Relaxed structures: NiMnSb

Films of NiMnSb with (110) faces were cut to different thicknesses. Each has the bulk's composition, and bare surfaces. The in-plane lattice was held at the bulk's, and all atoms relaxed.

The (110) surface of NiMnSb (F-43m), 4.1 Å film, spin-polarized, relaxed in LDA (SIESTA):
6
Lattice="5.765 0 0 0 4.0765 0 0 0 15.0576" pbc="T T F"
Sb 4.319 0 6.329
Ni 2.822 2.038 6.637
Mn 1.506 0 6.743
Mn 4.389 2.038 8.314
Ni 5.705 0 8.42
Sb 1.437 2.038 8.729

The (110) surface of NiMnSb (F-43m), 6.2 Å film, spin-polarized, relaxed in LDA (SIESTA):
9
Lattice="5.765 0 0 0 4.0765 0 0 0 17.1152" pbc="T T F"
Sb 4.377 0 6.378
Ni 2.882 2.038 6.649
Mn 1.52 0 6.669
Ni 5.683 0 8.558
Sb 1.33 2.038 8.558
Mn 4.255 2.038 8.558
Mn 1.52 0 10.446
Ni 2.882 2.038 10.466
Sb 4.377 0 10.737

The (110) surface of NiMnSb (F-43m), 8.2 Å film, spin-polarized, relaxed in LDA (SIESTA):
12
Lattice="5.765 0 0 0 4.0765 0 0 0 19.1727" pbc="T T F"
Sb 4.389 0 6.382
Mn 1.535 0 6.686
Ni 2.901 2.038 6.682
Ni 5.71 0 8.56
Sb 1.366 2.038 8.607
Mn 4.277 2.038 8.551
Mn 1.395 0 10.622
Sb 4.248 0 10.566
Ni 2.828 2.038 10.612
Ni 0.019 0 12.491
Mn 4.417 2.038 12.487
Sb 1.506 2.038 12.79

The (110) surface of NiMnSb (F-43m), 10.3 Å film, spin-polarized, relaxed in LDA (SIESTA):
15
Lattice="5.765 0 0 0 4.0765 0 0 0 21.2303" pbc="T T F"
Sb 4.412 0 6.391
Mn 1.55 0 6.694
Ni 2.914 2.038 6.675
Ni 5.718 0 8.592
Sb 1.378 2.038 8.593
Mn 4.285 2.038 8.555
Mn 1.396 0 10.615
Sb 4.265 0 10.615
Ni 2.827 2.038 10.615
Ni 5.718 0 12.638
Sb 1.378 2.038 12.637
Mn 4.285 2.038 12.675
Mn 1.55 0 14.536
Ni 2.914 2.038 14.555
Sb 4.412 0 14.839
